Relaxed structures: MgRh2Pt

One point defect at a time was put into MgRh2Pt: Mg vacancy; Rh vacancy; Pt vacancy. The perfect cell has 32 atoms. Its lattice was held, and the atoms relaxed.

MgRh2Pt (P4/mmm), relaxed in r2SCAN:
{"group": "P4/mmm", "cell": {"a": 3.867, "c": 3.882}, "sites": [["Mg", "1a", 0, 0, 0], ["Pt", "1c", 0.5, 0.5, 0], ["Rh", "2e", 0, 0.5, 0.5]]}

MgRh2Pt (P4/mmm), relaxed in PBEsol:
{"group": "P4/mmm", "cell": {"a": 3.847, "c": 3.869}, "sites": [["Mg", "1a", 0, 0, 0], ["Pt", "1c", 0.5, 0.5, 0], ["Rh", "2e", 0, 0.5, 0.5]]}

MgRh2Pt (P4/mmm), relaxed in r2SCAN+SOC:
{"group": "P4/mmm", "cell": {"a": 3.876, "c": 3.861}, "sites": [["Mg", "1a", 0, 0, 0], ["Pt", "1c", 0.5, 0.5, 0], ["Rh", "2e", 0, 0.5, 0.5]]}

A neutral Mg vacancy in MgRh2Pt (P4/mmm), 32-atom cell, relaxed in r2SCAN:
{"group": "I4/mmm", "cell": {"a": 10.937, "c": 7.764}, "sites": [["Mg", "2b", 0, 0, 0.5], ["Mg", "4c", 0, 0.5, 0], ["Mg", "8h", 0.2471, 0.2471, 0.5], ["Pt", "8i", 0, 0.2471, 0], ["Pt", "8j", 0, 0.2489, 0.5], ["Rh", "16k", 0.1254, 0.3746, 0.25], ["Rh", "16m", 0.1217, 0.1217, 0.2422]]}

A neutral Mg vacancy in MgRh2Pt (P4/mmm), 32-atom cell, relaxed in PBEsol:
{"group": "I4/mmm", "cell": {"a": 10.881, "c": 7.738}, "sites": [["Mg", "2b", 0, 0, 0.5], ["Mg", "4c", 0, 0.5, 0], ["Mg", "8h", 0.2473, 0.2473, 0.5], ["Pt", "8i", 0, 0.2466, 0], ["Pt", "8j", 0, 0.2489, 0.5], ["Rh", "16k", 0.1254, 0.3746, 0.25], ["Rh", "16m", 0.1215, 0.1215, 0.2422]]}

A neutral Rh vacancy in MgRh2Pt (P4/mmm), 32-atom cell, relaxed in r2SCAN:
{"group": "Fmmm", "cell": {"a": 7.764, "b": 15.468, "c": 15.468}, "sites": [["Mg", "16j", 0.25, 0.25, 0.1268], ["Mg", "16n", 0.2411, 0, 0.3797], ["Pt", "16k", 0.25, 0.1235, 0.25], ["Pt", "16o", 0.2465, 0.1277, 0.5], ["Rh", "4a", 0, 0, 0], ["Rh", "8c", 0, 0.25, 0.25], ["Rh", "8h", 0, 0.2499, 0], ["Rh", "8i", 0, 0, 0.2495], ["Rh", "16m", 0, 0.1234, 0.1249], ["Rh", "16m", 0, 0.1279, 0.3751]]}

A neutral Rh vacancy in MgRh2Pt (P4/mmm), 32-atom cell, relaxed in PBEsol:
{"group": "Fmmm", "cell": {"a": 7.738, "b": 15.388, "c": 15.388}, "sites": [["Mg", "16j", 0.25, 0.25, 0.1268], ["Mg", "16n", 0.2398, 0, 0.38], ["Pt", "16k", 0.25, 0.1235, 0.25], ["Pt", "16o", 0.2463, 0.1278, 0.5], ["Rh", "4a", 0, 0, 0], ["Rh", "8c", 0, 0.25, 0.25], ["Rh", "8h", 0, 0.2496, 0], ["Rh", "8i", 0, 0, 0.2489], ["Rh", "16m", 0, 0.1233, 0.1249], ["Rh", "16m", 0, 0.1282, 0.3749]]}

A neutral Pt vacancy in MgRh2Pt (P4/mmm), 32-atom cell, relaxed in r2SCAN:
{"group": "I4/mmm", "cell": {"a": 10.937, "c": 7.764}, "sites": [["Mg", "8i", 0, 0.2431, 0], ["Mg", "8j", 0, 0.2514, 0.5], ["Pt", "2b", 0, 0, 0.5], ["Pt", "4c", 0, 0.5, 0], ["Pt", "8h", 0.2491, 0.2491, 0], ["Rh", "16k", 0.1246, 0.3754, 0.25], ["Rh", "16m", 0.1236, 0.1236, 0.2527]]}

A neutral Pt vacancy in MgRh2Pt (P4/mmm), 32-atom cell, relaxed in PBEsol:
{"group": "I4/mmm", "cell": {"a": 10.881, "c": 7.738}, "sites": [["Mg", "8i", 0, 0.2421, 0], ["Mg", "8j", 0, 0.2515, 0.5], ["Pt", "2b", 0, 0, 0.5], ["Pt", "4c", 0, 0.5, 0], ["Pt", "8h", 0.2492, 0.2492, 0], ["Rh", "16k", 0.1246, 0.3754, 0.25], ["Rh", "16m", 0.1237, 0.1237, 0.253]]}

A neutral Pt vacancy in MgRh2Pt (P4/mmm), 32-atom cell, relaxed in r2SCAN+SOC:
{"group": "I4/mmm", "cell": {"a": 10.963, "c": 7.722}, "sites": [["Mg", "8i", 0, 0.2433, 0], ["Mg", "8j", 0, 0.2514, 0.5], ["Pt", "2b", 0, 0, 0.5], ["Pt", "4c", 0, 0.5, 0], ["Pt", "8h", 0.2492, 0.2492, 0], ["Rh", "16k", 0.1246, 0.3754, 0.25], ["Rh", "16m", 0.1237, 0.1237, 0.2528]]}
